Relaxed structures: YTlGeBr6

Films of YTlGeBr6 with (11-20) faces were cut to different thicknesses. Each has the bulk's composition, and bare surfaces. Indices refer to the conventional cell of the ordered crystal (P312). The in-plane lattice was held at the bulk's, and all atoms relaxed.

The (11-20) surface of YTlGeBr6 (P312), 3.6 Å film, relaxed in HSE06 (doubtful: the cell's symmetry or starting geometry may have kept it from a lower structure):
9
Lattice="7.3355 0 0 0 12.6086 0 0 0 15.6522" pbc="T T F"
Br 4.714 0.381 6.086
Br 1.869 3.689 6.689
Br 2.033 8.776 6.977
Y 3.668 2.063 7.826
Tl 0 6.026 7.826
Ge 3.668 10.348 7.826
Br 5.302 8.776 8.676
Br 5.467 3.689 8.963
Br 2.621 0.381 9.566

The (11-20) surface of YTlGeBr6 (P312), 3.6 Å film, relaxed in PBEsol (doubtful: the cell's symmetry or starting geometry may have kept it from a lower structure):
9
Lattice="6.9935 0 0 0 12.4352 0 0 0 15.6522" pbc="T T F"
Br 4.472 0.208 6.139
Br 1.698 3.601 6.741
Br 1.827 8.711 6.98
Y 3.497 1.998 7.826
Tl 0 6.174 7.826
Ge 3.497 10.314 7.826
Br 5.167 8.711 8.673
Br 5.296 3.601 8.912
Br 2.522 0.208 9.513

The (11-20) surface of YTlGeBr6 (P312), 3.6 Å film, relaxed in r2SCAN (doubtful: the cell's symmetry or starting geometry may have kept it from a lower structure):
9
Lattice="7.1411 0 0 0 12.5736 0 0 0 15.6522" pbc="T T F"
Br 4.673 0.367 6.114
Br 1.795 3.681 6.65
Br 1.947 8.75 6.947
Y 3.571 2.051 7.826
Tl 0 6.04 7.826
Ge 3.571 10.321 7.826
Br 5.194 8.75 8.705
Br 5.346 3.681 9.002
Br 2.468 0.367 9.538

The (11-20) surface of YTlGeBr6 (P312), 7.2 Å film, relaxed in HSE06:
18
Lattice="7.3355 0 0 0 12.6086 0 0 0 19.2405" pbc="T T F"
Br 1.569 3.654 6.379
Br 2.051 8.557 7.157
Br 1.565 12.275 7.272
Ge 3.475 10.479 7.649
Br 5.18 0.814 7.773
Y 2.809 2.064 8.085
Tl 0.712 6.03 8.743
Br 5.775 8.495 8.776
Br 4.255 4.37 9.05
Br 3.08 10.675 10.19
Br 1.561 2.191 10.464
Tl 6.623 12.335 10.498
Y 4.526 8.368 11.156
Br 2.156 7.118 11.467
Ge 3.86 4.175 11.592
Br 5.771 5.971 11.969
Br 5.285 2.253 12.083
Br 5.767 9.958 12.862

The (11-20) surface of YTlGeBr6 (P312), 7.2 Å film, relaxed in PBEsol:
18
Lattice="6.9935 0 0 0 12.4352 0 0 0 19.2405" pbc="T T F"
Br 1.249 3.489 6.358
Br 2.299 8.249 7.502
Br 1.35 12.003 7.544
Br 4.898 0.815 7.808
Ge 3.481 10.379 7.87
Y 2.515 2.032 8.127
Br 3.91 4.43 8.843
Tl 0.681 5.806 8.804
Br 5.843 8.756 8.848
Br 1.151 2.538 10.393
Br 3.083 10.648 10.397
Tl 6.313 12.023 10.437
Y 4.479 8.249 11.113
Ge 3.513 4.162 11.371
Br 2.095 7.032 11.433
Br 4.694 2.032 11.738
Br 5.644 5.785 11.696
Br 5.745 9.706 12.882

The (11-20) surface of YTlGeBr6 (P312), 7.2 Å film, relaxed in r2SCAN:
18
Lattice="7.1411 0 0 0 12.5736 0 0 0 19.2405" pbc="T T F"
Br 1.415 3.594 6.277
Br 2.243 8.402 7.391
Br 1.475 12.153 7.352
Ge 3.494 10.457 7.735
Br 5.075 0.923 7.757
Y 2.643 2.071 8.04
Tl 0.651 5.857 8.884
Br 5.91 8.651 8.916
Br 4.004 4.473 8.963
Br 1.232 2.364 10.325
Br 3.138 10.76 10.278
Tl 6.49 12.144 10.356
Y 4.498 8.358 11.201
Ge 3.647 4.17 11.506
Br 2.066 7.21 11.483
Br 4.898 2.116 11.85
Br 5.666 5.867 11.889
Br 5.726 9.881 12.963

The (11-20) surface of YTlGeBr6 (P312), 10.8 Å film, relaxed in HSE06:
27
Lattice="7.3355 0 0 0 12.6086 0 0 0 22.8288" pbc="T T F"
Br 2.395 3.769 6.23
Br 2.205 8.715 6.541
Br 2.093 12.526 6.921
Tl 0.565 6.135 7.534
Ge 3.557 10.404 7.752
Y 3.466 2.075 8.031
Br 5.497 0.349 8.548
Br 5.085 4.146 9.014
Br 5.336 8.521 9.236
Br 2.174 10.319 9.975
Br 1.909 2.361 10.235
Br 2.036 6.308 10.442
Ge 3.668 4.331 11.414
Y 3.668 8.381 11.414
Tl 0 12.55 11.414
Br 5.3 6.308 12.387
Br 5.426 2.361 12.594
Br 5.162 10.319 12.854
Br 1.999 8.521 13.593
Br 2.251 4.146 13.815
Br 1.839 0.349 14.281
Y 3.869 2.075 14.798
Ge 3.779 10.404 15.077
Tl 6.771 6.135 15.295
Br 5.243 12.526 15.908
Br 5.13 8.715 16.287
Br 4.94 3.769 16.599

The (11-20) surface of YTlGeBr6 (P312), 10.8 Å film, relaxed in PBEsol:
27
Lattice="6.9935 0 0 0 12.4352 0 0 0 22.8288" pbc="T T F"
Br 2.217 3.776 6.365
Br 2.147 8.521 6.634
Br 1.991 12.352 6.928
Tl 0.432 6.118 7.628
Ge 3.481 10.268 7.807
Y 3.296 2.044 8.092
Br 5.283 0.275 8.651
Br 4.953 4.065 9.071
Br 5.206 8.434 9.276
Br 2.061 10.218 9.988
Br 1.76 2.327 10.285
Br 1.875 6.229 10.433
Ge 3.497 4.251 11.414
Y 3.497 8.267 11.414
Tl 0 12.322 11.414
Br 5.118 6.229 12.396
Br 5.234 2.327 12.544
Br 4.932 10.218 12.841
Br 1.788 8.434 13.553
Br 2.04 4.065 13.758
Br 1.71 0.275 14.178
Y 3.697 2.044 14.737
Ge 3.513 10.268 15.022
Tl 6.562 6.118 15.201
Br 5.002 12.352 15.901
Br 4.847 8.521 16.195
Br 4.777 3.776 16.464

The (11-20) surface of YTlGeBr6 (P312), 10.8 Å film, relaxed in r2SCAN:
27
Lattice="7.1411 0 0 0 12.5736 0 0 0 22.8288" pbc="T T F"
Br 2.24 3.795 6.323
Br 2.119 8.665 6.574
Br 2.038 12.476 6.896
Tl 0.331 6.177 7.607
Ge 3.488 10.373 7.71
Y 3.366 2.077 8.061
Br 5.405 0.353 8.605
Br 5.023 4.141 9.038
Br 5.333 8.485 9.298
Br 2.141 10.314 9.947
Br 1.811 2.334 10.268
Br 1.955 6.281 10.387
Ge 3.571 4.316 11.414
Y 3.571 8.344 11.414
Tl 0 12.43 11.414
Br 5.186 6.281 12.442
Br 5.33 2.334 12.561
Br 5 10.314 12.881
Br 1.808 8.485 13.531
Br 2.118 4.141 13.791
Br 1.736 0.353 14.224
Y 3.775 2.077 14.767
Ge 3.653 10.373 15.119
Tl 6.81 6.177 15.222
Br 5.103 12.476 15.933
Br 5.022 8.665 16.255
Br 4.902 3.795 16.506

The (11-20) surface of YTlGeBr6 (P312), 14.4 Å film, relaxed in HSE06:
36
Lattice="7.3355 0 0 0 12.6086 0 0 0 26.4171" pbc="T T F"
Br 2.716 3.934 6.337
Br 1.873 8.878 6.447
Br 2.08 0.012 6.899
Ge 3.432 10.421 7.573
Tl 0.56 6.214 7.656
Y 3.566 2.086 8.06
Br 5.612 0.308 8.178
Br 5.29 8.3 8.904
Br 5.287 3.917 9.375
Br 2.277 10.359 9.899
Br 2.038 2.234 10.281
Br 2.066 6.322 10.454
Tl 7.002 0.081 11.082
Y 3.838 8.34 11.203
Ge 3.777 4.219 11.598
Br 5.274 6.287 12.48
Br 5.369 10.244 12.512
Br 5.253 2.407 12.966
Br 2.082 8.711 13.451
Br 1.966 3.94 13.905
Br 2.062 12.591 13.937
Ge 3.558 10.523 14.819
Y 3.497 2.036 15.214
Tl 0.333 6.385 15.335
Br 5.27 0.018 15.963
Br 5.298 8.538 16.136
Br 5.059 4.055 16.518
Br 2.049 10.221 17.042
Br 2.046 1.996 17.513
Br 1.723 6.612 18.239
Y 3.77 8.391 18.358
Ge 3.903 4.116 18.845
Tl 6.776 12.519 18.762
Br 5.256 6.317 19.518
Br 5.463 2.574 19.97
Br 4.62 10.239 20.08

The (11-20) surface of YTlGeBr6 (P312), 14.4 Å film, relaxed in PBEsol:
36
Lattice="6.9935 0 0 0 12.4352 0 0 0 26.4171" pbc="T T F"
Br 2.63 3.92 6.442
Br 1.952 8.65 6.59
Br 2.043 0.022 6.962
Tl 0.566 6.1 7.709
Ge 3.422 10.286 7.746
Y 3.5 2.059 8.128
Br 5.47 0.213 8.351
Br 5.189 8.286 9.052
Br 5.239 3.875 9.376
Br 2.145 10.254 10.007
Br 1.988 2.233 10.342
Br 1.992 6.188 10.478
Tl 6.771 0.049 11.219
Y 3.665 8.245 11.296
Ge 3.667 4.162 11.579
Br 5.139 6.24 12.534
Br 5.124 10.154 12.658
Br 5.134 2.33 12.962
Br 1.859 8.548 13.455
Br 1.87 3.937 13.76
Br 1.855 0.023 13.883
Ge 3.327 10.38 14.839
Y 3.329 2.027 15.122
Tl 0.222 6.267 15.199
Br 5.002 12.405 15.939
Br 5.005 8.45 16.075
Br 4.849 4.036 16.41
Br 1.754 10.092 17.041
Br 1.805 2.068 17.365
Br 1.524 6.43 18.066
Y 3.494 8.276 18.289
Ge 3.571 4.068 18.671
Tl 6.428 12.317 18.708
Br 4.951 6.239 19.455
Br 5.042 2.432 19.827
Br 4.364 10.137 19.975

The (11-20) surface of YTlGeBr6 (P312), 14.4 Å film, relaxed in r2SCAN:
36
Lattice="7.1411 0 0 0 12.5736 0 0 0 26.4171" pbc="T T F"
Br 2.685 3.948 6.36
Br 1.734 8.851 6.572
Br 2.063 0.019 6.878
Ge 3.347 10.4 7.586
Tl 0.423 6.124 7.714
Y 3.564 2.094 8.061
Br 5.584 0.282 8.185
Br 5.324 8.299 9.037
Br 5.299 3.917 9.373
Br 2.267 10.412 9.962
Br 2.017 2.213 10.274
Br 2.005 6.311 10.438
Tl 6.868 0.039 11.105
Y 3.757 8.321 11.254
Ge 3.72 4.201 11.603
Br 5.167 6.268 12.578
Br 5.27 10.213 12.631
Br 5.194 2.39 12.954
Br 1.947 8.677 13.463
Br 1.871 3.927 13.786
Br 1.974 12.555 13.839
Ge 3.421 10.487 14.814
Y 3.384 2.034 15.163
Tl 0.273 6.326 15.312
Br 5.136 0.025 15.979
Br 5.124 8.5 16.143
Br 4.874 4.125 16.455
Br 1.842 10.204 17.044
Br 1.817 2.012 17.38
Br 1.557 6.569 18.232
Y 3.577 8.381 18.356
Tl 6.718 12.41 18.703
Ge 3.795 4.113 18.831
Br 5.078 6.305 19.539
Br 5.407 2.564 19.845
Br 4.457 10.235 20.057
